Crystal record: Mg4PtPdGe2 (P-6m2)

The starting structure is a calculated one from the Open Quantum Materials Database.

Method
r2SCAN: meta-GGA DFT (our DFT code), gave the structure
PBEsol: plane-wave DFT (our DFT code), relaxed for itself
PET-MAD-S 1.6: machine-learned potential, relaxed for itself

Computing times, on virtual CPUs of a shared AMD EPYC server
Method | k-points | One run
r2SCAN (our DFT code) | 10×10×5 | 63 s on 1 CPU
r2SCAN (VASP) | 10×10×5 | not given
PBEsol (our DFT code) | 10×10×5 | 46 s on 1 CPU
MS-B86bl (VASP) | 10×10×5 | not given
r2SCAN+SOC (our DFT code) | 10×10×5 | 72 s on 2 CPUs
HSE06 (our DFT code) | 10×10×5 | 49 s on 12 CPUs
PET-MAD-S 1.6 | n/a | under 1 s on 1 CPU
One run is the wall time to compute the 8-atom cell from scratch, at fixed geometry with those k-points, plus any analysis of its bands, orbitals and charges, which differs between methods.

The density of states is a broadened average over interpolated bands, and can be 20% or more from the value at the Fermi level itself.

Structure
The crystal is hexagonal (P-6m2). Its primitive cell in POSCAR format:
Mg4PtPdGe2
1.0
4.3841 0 0
-2.1921 3.7968 0
0 0 8.5105
Mg Ge Pd Pt
4 2 1 1
Direct
0 0 0.3336
0 0 0.6664
0.3333 0.6667 0.1664
0.3333 0.6667 0.8336
0.6667 0.3333 0
0.6667 0.3333 0.5
0 0 0
0.3333 0.6667 0.5

Properties
Property | r2SCAN | PBEsol | PET-MAD-S 1.6
Formation energy (eV/atom) | −0.520 | −0.523 | −0.523
Volume per atom (Å³) | 17.71 | 17.58 | 17.88
Bulk modulus (GPa) | n/a | 90 | 76
Density of states at E_F (states/eV per atom) | 0.22 | 0.24 | n/a
Shear modulus (GPa) | n/a | 49 | 42
Debye temperature from elasticity (K) | n/a | 353 | 326
Highest phonon at Γ (cm⁻¹) | n/a | 323 | 319

It has no band gap in r2SCAN. It has none in HSE06 either.

Stability
At 0 K, PBEsol finds no imaginary vibration at the zone centre.